Monoclinic CdMnS2 from first principles

CdMnS2 was modelled from CdMnTe2 (P3m1; itself made from CdTe by substitution) by replacing Te by S.

Method
The geometry is from PBEsol (VASP, 500 eV cutoff) under symmetry constraints. Single-point runs followed with the hybrid HSE06 (VASP). Values from the machine-learned potential PET-OMat-S follow a separate relaxation.

Computing times, on virtual CPUs of a shared server
Method | k-points | One run
PBEsol (VASP) | 6×4×6 | 2.6 min on 4 CPUs
mBJ (VASP) | 6×4×6 | 19 min on 6 CPUs
HSE06 (VASP) | 3×2×3 | 8.6 min on 8 CPUs
PET-OMat-S | n/a | under 1 s on 1 CPU
One run is the wall time to compute the 8-atom cell from scratch, at fixed geometry with those k-points, plus any analysis of its bands, orbitals and charges, which differs between methods.

The formation energy's elemental references include antiferromagnetic fcc Mn and the S8 molecule. Bulk CdMnS2 was computed with one antiparallel order, which can lower its symmetry. At its relaxed geometry under PBEsol, the parallel order ends about 195 meV per magnetic atom higher, and no other order was tried.

Properties
Band gap (eV): PBEsol gives 1.27, HSE06 gives 2.89
Formation energy (eV/atom): PBEsol gives −0.547, PET-OMat-S gives −0.596
Volume per atom (Å³): PBEsol gives 22.34, PET-OMat-S gives 24.11
Bulk modulus (GPa): PET-OMat-S gives 56
Harmonic-mean electron mass (m_e): PBEsol gives 0.264

In PBEsol the gap is nearly direct; the valence edge is mainly Mn d and S p; the conduction edge is mainly S s and Cd s.

Stability
At 0 K, PET-OMat-S finds no imaginary vibration in a supercell of 16 atoms.

Structure
{"space_group": "Cm (No. 8)", "abc_angstrom": [6.824, 4.01, 6.533], "angles": [90, 90.73, 90], "sites": [["Mn", "2a", 0.3366, 0, 0.5058], ["Cd", "2a", 0.6643, 0, 0.9929], ["S", "2a", 0.669, 0, 0.6069], ["S", "2a", 0.3301, 0, 0.1443]]}

Mn has 4 S at 2.35 to 2.41 Å; Cd has 4 S at 2.50 to 2.52 Å.